Relaxed structures: NbRhCo2

In NbRhCo2, every Co atom was replaced by Ag or Ir. Each began in the structure of NbRhCo2, and the atoms and the lattice relaxed within its symmetry.

NbRhCo2 (P4/mmm), relaxed in LDA (GPAW):
{"group": "P4/mmm", "cell": {"a": 3.676, "c": 3.61}, "sites": [["Co", "2e", 0, 0.5, 0.5], ["Nb", "1a", 0, 0, 0], ["Rh", "1c", 0.5, 0.5, 0]]}

NbRhAg2 (P4/mmm), unstable to distortion according to a learned potential, relaxed in LDA (GPAW):
{"group": "P4/mmm", "cell": {"a": 3.703, "c": 4.565}, "sites": [["Ag", "2e", 0, 0.5, 0.5], ["Nb", "1a", 0, 0, 0], ["Rh", "1c", 0.5, 0.5, 0]]}

NbRhIr2 (P4/mmm), relaxed in LDA (GPAW):
{"group": "P4/mmm", "cell": {"a": 3.848, "c": 3.834}, "sites": [["Ir", "2e", 0, 0.5, 0.5], ["Nb", "1a", 0, 0, 0], ["Rh", "1c", 0.5, 0.5, 0]]}

NbRhAg2 (P4/mmm), held on the lattice of NbRhCo2, relaxed in PBEsol (VASP):
{"group": "P4/mmm", "cell": {"a": 3.701, "c": 3.641}, "sites": [["Ag", "2e", 0, 0.5, 0.5], ["Nb", "1a", 0, 0, 0], ["Rh", "1c", 0.5, 0.5, 0]]}

NbRhAg2 (P4/mmm), held on the lattice of NbRhCo2, relaxed in LDA (GPAW):
{"group": "P4/mmm", "cell": {"a": 3.676, "c": 3.61}, "sites": [["Ag", "2e", 0, 0.5, 0.5], ["Nb", "1a", 0, 0, 0], ["Rh", "1c", 0.5, 0.5, 0]]}
